Relaxed structures: Mn2HfWO8

In Mn2HfWO8, one O atom in 16 (next to 2 Mn and 1 W) was replaced by N, F or S. All runs used one cell of 24 atoms, in which the atoms and the lattice relaxed.

N substituting for O (next to 2 Mn and 1 W) in Mn2HfWO8 (Cmmm), 1 in 16, spin-polarized, not the ground state, relaxed in PBEsol:
{"group": "Imm2", "cell": {"a": 6.606, "b": 12.026, "c": 6.508}, "sites": [["Hf", "4d", 0, 0.2503, 0.5026], ["Mn", "4d", 0, 0.1265, 0.0062], ["Mn", "4d", 0, 0.3796, 0.9968], ["N", "2b", 0, 0.5, 0.1923], ["O", "2a", 0, 0, 0.1946], ["O", "2a", 0, 0, 0.7921], ["O", "2b", 0, 0.5, 0.8103], ["O", "4d", 0, 0.2473, 0.8182], ["O", "4d", 0, 0.2575, 0.1884], ["O", "8e", 0.1978, 0.383, 0.5079], ["O", "8e", 0.2012, 0.1175, 0.4938], ["W", "2a", 0, 0, 0.5041], ["W", "2b", 0, 0.5, 0.4755]]}

F substituting for O (next to 2 Mn and 1 W) in Mn2HfWO8 (Cmmm), 1 in 16, spin-polarized, not the ground state, relaxed in PBEsol:
24
Lattice="6.5547 0 -0.0001 0 -6.6761 0 -3.2773 3.3381 -6.1194" pbc="T T T"
Hf -0.042 -3.333 -6.113
Hf 3.235 0.005 -6.097
O 1.199 0.005 -5.953
O -1.301 0.005 -5.891
Mn 3.246 -3.333 -4.691
O -0.003 -2.054 -4.455
O 3.231 -1.303 -4.455
Mn -0.034 0.005 -4.525
O 3.231 1.312 -4.455
O -0.003 2.063 -4.455
W 0.224 -3.333 -3.045
O 2.035 -3.333 -3.045
F 4.682 -3.333 -3.045
O -1.351 0.005 -3.045
O 1.264 0.005 -3.045
W 3.256 0.005 -3.045
O 3.232 -5.364 -1.635
O -0.004 -4.613 -1.635
O -0.004 -2.054 -1.635
O 3.232 -1.303 -1.635
Mn -0.034 0.005 -1.565
Mn 3.246 -3.333 -1.4
O 5.254 0.005 -0.199
O 1.2 0.005 -0.137

S substituting for O (next to 2 Mn and 1 W) in Mn2HfWO8 (Cmmm), 1 in 16, spin-polarized, not the ground state, relaxed in PBEsol:
{"group": "Imm2", "cell": {"a": 6.959, "b": 12.058, "c": 6.708}, "sites": [["Hf", "4d", 0, 0.2502, 0.4903], ["Mn", "4d", 0, 0.1204, 0.9975], ["Mn", "4d", 0, 0.3595, 0.9887], ["O", "2a", 0, 0, 0.1866], ["O", "2a", 0, 0, 0.789], ["O", "2b", 0, 0.5, 0.8242], ["O", "4d", 0, 0.2363, 0.8065], ["O", "4d", 0, 0.2453, 0.1825], ["O", "8e", 0.1854, 0.1161, 0.4841], ["O", "8e", 0.1856, 0.3836, 0.5212], ["S", "2b", 0, 0.5, 0.198], ["W", "2a", 0, 0, 0.4992], ["W", "2b", 0, 0.5, 0.5508]]}
